Relaxed structures: Ag

Biaxial strain was applied to pure Ag in the (0001) plane. Positive strain is tensile. The atoms and the rest of the lattice relaxed, so that the only stress is the imposed one.

Ag (P63/mmc), -1.2% biaxial strain in the (0001) plane, relaxed in PBE (GPAW):
{"group": "P6_3/mmc", "cell": {"a": 2.896, "c": 4.85}, "sites": [["Ag", "2c", "1/3", "2/3", 0.25]]}

Ag (P63/mmc), -1.2% biaxial strain in the (0001) plane, relaxed in PBE+D3(BJ) (VASP):
{"group": "P6_3/mmc", "cell": {"a": 2.845, "c": 4.762}, "sites": [["Ag", "2c", "1/3", "2/3", 0.25]]}

Ag (P63/mmc), -1.2% biaxial strain in the (0001) plane, relaxed in r2SCAN (VASP):
{"group": "P6_3/mmc", "cell": {"a": 2.869, "c": 4.805}, "sites": [["Ag", "2c", "1/3", "2/3", 0.25]]}

Ag (P63/mmc), -2.4% biaxial strain in the (0001) plane, relaxed in PBE (GPAW):
{"group": "P6_3/mmc", "cell": {"a": 2.86, "c": 4.897}, "sites": [["Ag", "2c", "1/3", "2/3", 0.25]]}

Ag (P63/mmc), -2.4% biaxial strain in the (0001) plane, relaxed in PBE+D3(BJ) (VASP):
{"group": "P6_3/mmc", "cell": {"a": 2.81, "c": 4.806}, "sites": [["Ag", "2c", "1/3", "2/3", 0.25]]}

Ag (P63/mmc), -2.4% biaxial strain in the (0001) plane, relaxed in r2SCAN (VASP):
{"group": "P6_3/mmc", "cell": {"a": 2.835, "c": 4.854}, "sites": [["Ag", "2c", "1/3", "2/3", 0.25]]}

Ag (P63/mmc), -3.6% biaxial strain in the (0001) plane, relaxed in PBE (GPAW):
{"group": "P6_3/mmc", "cell": {"a": 2.825, "c": 4.942}, "sites": [["Ag", "2c", "1/3", "2/3", 0.25]]}

Ag (P63/mmc), -3.6% biaxial strain in the (0001) plane, relaxed in PBE+D3(BJ) (VASP):
{"group": "P6_3/mmc", "cell": {"a": 2.776, "c": 4.849}, "sites": [["Ag", "2c", "1/3", "2/3", 0.25]]}

Ag (P63/mmc), -3.6% biaxial strain in the (0001) plane, relaxed in r2SCAN (VASP):
{"group": "P6_3/mmc", "cell": {"a": 2.8, "c": 4.9}, "sites": [["Ag", "2c", "1/3", "2/3", 0.25]]}

Ag (P63/mmc), -3.6% biaxial strain in the (0001) plane, other dimensions held, relaxed in PBE (GPAW):
{"group": "P6_3/mmc", "cell": {"a": 2.825, "c": 4.801}, "sites": [["Ag", "2c", "1/3", "2/3", 0.25]]}

Ag (P63/mmc), -3.6% biaxial strain in the (0001) plane, other dimensions held, relaxed in PBE+D3(BJ) (VASP):
{"group": "P6_3/mmc", "cell": {"a": 2.776, "c": 4.718}, "sites": [["Ag", "2c", "1/3", "2/3", 0.25]]}

Ag (P63/mmc), -3.6% biaxial strain in the (0001) plane, other dimensions held, relaxed in r2SCAN (VASP):
{"group": "P6_3/mmc", "cell": {"a": 2.8, "c": 4.756}, "sites": [["Ag", "2c", "1/3", "2/3", 0.25]]}
